Relaxed structures: Al6N5P

In Al6N5P, every P atom was replaced by As or Sb. Each began in the structure of Al6N5P, and the atoms and the lattice relaxed within its symmetry.

Al6N5P (Cm), relaxed in r2SCAN (VASP):
{"group": "Cm", "cell": {"a": 16.908, "b": 3.215, "c": 5.166, "beta": 90.38}, "sites": [["Al", "2a", 0.0552, 0.5, 0.492], ["Al", "2a", 0.1087, 0, 0.9928], ["Al", "2a", 0.2041, 0, 0.4845], ["Al", "2a", 0.2774, 0.5, 0.0775], ["Al", "2a", 0.4064, 0.5, 0.4848], ["Al", "2a", 0.4465, 0, 0.9906], ["N", "2a", 0.0557, 0.5, 0.1157], ["N", "2a", 0.1027, 0, 0.6182], ["N", "2a", 0.2148, 0, 0.1265], ["N", "2a", 0.3954, 0.5, 0.1189], ["N", "2a", 0.4518, 0, 0.6163], ["P", "2a", 0.2814, 0.5, 0.6323]]}

Al6N5P (Cm), relaxed in PBE (SIESTA):
{"group": "Cm", "cell": {"a": 17.074, "b": 3.248, "c": 5.219, "beta": 90.42}, "sites": [["Al", "2a", 0.0553, 0.5, 0.4922], ["Al", "2a", 0.1086, 0, 0.9932], ["Al", "2a", 0.2043, 0, 0.4853], ["Al", "2a", 0.2772, 0.5, 0.0772], ["Al", "2a", 0.4065, 0.5, 0.484], ["Al", "2a", 0.4464, 0, 0.9902], ["N", "2a", 0.0557, 0.5, 0.116], ["N", "2a", 0.1026, 0, 0.619], ["N", "2a", 0.2148, 0, 0.1262], ["N", "2a", 0.3952, 0.5, 0.118], ["N", "2a", 0.4517, 0, 0.6163], ["P", "2a", 0.2816, 0.5, 0.6324]]}

Al6N5As (Cm), relaxed in r2SCAN (VASP):
{"group": "Cm", "cell": {"a": 17.053, "b": 3.24, "c": 5.189, "beta": 90.45}, "sites": [["Al", "2a", 0.0551, 0.5, 0.4903], ["Al", "2a", 0.1083, 0, 0.9911], ["Al", "2a", 0.2011, 0, 0.4811], ["Al", "2a", 0.2771, 0.5, 0.0916], ["Al", "2a", 0.4092, 0.5, 0.4815], ["Al", "2a", 0.447, 0, 0.9889], ["As", "2a", 0.2821, 0.5, 0.6352], ["N", "2a", 0.0559, 0.5, 0.1143], ["N", "2a", 0.1012, 0, 0.617], ["N", "2a", 0.2136, 0, 0.126], ["N", "2a", 0.3967, 0.5, 0.1181], ["N", "2a", 0.4528, 0, 0.6149]]}

Al6N5As (Cm), relaxed in PBEsol (VASP):
{"group": "Cm", "cell": {"a": 17.09, "b": 3.242, "c": 5.199, "beta": 90.53}, "sites": [["Al", "2a", 0.0552, 0.5, 0.4897], ["Al", "2a", 0.1082, 0, 0.9911], ["Al", "2a", 0.2007, 0, 0.4811], ["Al", "2a", 0.2772, 0.5, 0.0946], ["Al", "2a", 0.4097, 0.5, 0.4802], ["Al", "2a", 0.4468, 0, 0.988], ["As", "2a", 0.2827, 0.5, 0.6369], ["N", "2a", 0.0557, 0.5, 0.1142], ["N", "2a", 0.1008, 0, 0.6177], ["N", "2a", 0.2136, 0, 0.1251], ["N", "2a", 0.3966, 0.5, 0.1168], ["N", "2a", 0.4528, 0, 0.6146]]}

Al6N5As (Cm), relaxed in PBE (SIESTA):
{"group": "Cm", "cell": {"a": 17.241, "b": 3.273, "c": 5.246, "beta": 90.48}, "sites": [["Al", "2a", 0.0552, 0.5, 0.4902], ["Al", "2a", 0.1082, 0, 0.9915], ["Al", "2a", 0.2009, 0, 0.4815], ["Al", "2a", 0.2769, 0.5, 0.0929], ["Al", "2a", 0.4097, 0.5, 0.48], ["Al", "2a", 0.4469, 0, 0.9883], ["As", "2a", 0.2825, 0.5, 0.6356], ["N", "2a", 0.0558, 0.5, 0.1146], ["N", "2a", 0.1011, 0, 0.6179], ["N", "2a", 0.2135, 0, 0.1257], ["N", "2a", 0.3965, 0.5, 0.1169], ["N", "2a", 0.4528, 0, 0.6147]]}

Al6N5Sb (Cm), relaxed in r2SCAN (VASP):
{"group": "Cm", "cell": {"a": 20.445, "b": 3.158, "c": 5.03, "beta": 91.07}, "sites": [["Al", "2a", 0.0542, 0.5, 0.491], ["Al", "2a", 0.0968, 0, 0.9997], ["Al", "2a", 0.1833, 0, 0.4986], ["Al", "2a", 0.2364, 0.5, 0.0856], ["Al", "2a", 0.4309, 0.5, 0.4744], ["Al", "2a", 0.4641, 0, 0.9979], ["N", "2a", 0.0575, 0.5, 0.1158], ["N", "2a", 0.0985, 0, 0.6197], ["N", "2a", 0.1854, 0, 0.1242], ["N", "2a", 0.4308, 0.5, 0.1181], ["N", "2a", 0.4677, 0, 0.6172], ["Sb", "2a", 0.2946, 0.5, 0.6078]]}

Al6N5Sb (Cm), relaxed in PBEsol (VASP):
{"group": "Cm", "cell": {"a": 20.453, "b": 3.161, "c": 5.02, "beta": 91.51}, "sites": [["Al", "2a", 0.0542, 0.5, 0.4906], ["Al", "2a", 0.0968, 0, 0.0004], ["Al", "2a", 0.1838, 0, 0.5039], ["Al", "2a", 0.2371, 0.5, 0.0875], ["Al", "2a", 0.4305, 0.5, 0.4719], ["Al", "2a", 0.4636, 0, 0.9957], ["N", "2a", 0.057, 0.5, 0.1144], ["N", "2a", 0.0984, 0, 0.6196], ["N", "2a", 0.1857, 0, 0.1256], ["N", "2a", 0.4292, 0.5, 0.113], ["N", "2a", 0.4675, 0, 0.6146], ["Sb", "2a", 0.2961, 0.5, 0.6128]]}

Al6N5Sb (Cm), relaxed in PBE (SIESTA):
{"group": "Cm", "cell": {"a": 20.605, "b": 3.188, "c": 5.075, "beta": 91.24}, "sites": [["Al", "2a", 0.0543, 0.5, 0.4912], ["Al", "2a", 0.0969, 0, 0.0006], ["Al", "2a", 0.1839, 0, 0.5014], ["Al", "2a", 0.2376, 0.5, 0.0849], ["Al", "2a", 0.4308, 0.5, 0.4732], ["Al", "2a", 0.4637, 0, 0.9982], ["N", "2a", 0.0571, 0.5, 0.1156], ["N", "2a", 0.0984, 0, 0.6205], ["N", "2a", 0.1858, 0, 0.1241], ["N", "2a", 0.4289, 0.5, 0.1153], ["N", "2a", 0.4674, 0, 0.6175], ["Sb", "2a", 0.2953, 0.5, 0.6075]]}
